Magnetic moments of Zr2Ni3Ge2Si2 (Cmce)

The starting structure is that of Zr2Ni3Si4 (Cmce), with the Si on one of its sites replaced by Ge.

VASP relaxed the atoms and the lattice in PBE, with PBE PAW potentials (Si, Ni_pv, Ge_d, Zr_sv), a 520 eV cutoff, Gaussian smearing of 0.1 eV and 5×5×4 k-points along the computed cell's own vectors. The spins are collinear and spin–orbit coupling is left out, so no moment has an orbital part. An atom's moment is the part within a sphere round it, so the atoms' moments needn't add up to the cell's.

Computing times, on virtual CPUs of a shared Intel Xeon server
Method | k-points | Work | Runs | Total CPU time
PBE (VASP) | 5×5×4 | 1 cell of 18 atoms, relaxed | 5 | 3.6 h
A total includes any relaxation, mostly from another method's geometry, and further runs for band edges, spin states, other properties or references, whose cells and meshes can differ.

The PBE formation energy is against the pure elements, each relaxed by the same method, and has no fitted corrections. In a test on known compounds, such values lay typically 0.05 eV per atom from measured enthalpies, and over 0.18 in one case of ten. It doesn't show whether the crystal is stable against other compounds.

The crystal is orthorhombic, Cmce (No. 64), with a = 5.340 Å, b = 13.899 Å, c = 6.984 Å. These and the sites are of the conventional cell, and the computed one has 18 atoms.

Element | Site | Position | Spin moment in PBE (μB)
Si | 8f | 0, 0.1850, 0.0261 | 0.00
Ni | 4a | 0, 0, 0 | 0.00
Ni | 8e | 1/4, 0.2715, 1/4 | 0.00
Ge | 8e | 1/4, 0.4406, 1/4 | 0.00
Zr | 8f | 0, 0.1075, 0.4018 | 0.00

Property | Method and value
Net spin moment of the 18-atom cell | PBE gives 0.00 μB
Formation energy | PBE gives −0.673 eV/atom
Volume | PBE gives 14.40 Å³ per atom

In PBE the state given has no atom with a moment of 0.1 μB or more, and no gap or one of under 0.1 eV. Its spins started with sizes of 1.5 μB on Ni. The crystal was first relaxed from a start with parallel spins, and two other patterns of signs were then tried at that geometry. Both ended with much the same moments as the first. An order that wasn't tried may lie lower. The relaxation kept the symmetry of the atoms and their starting spins. Any distortions of under 0.02 Å were then averaged out.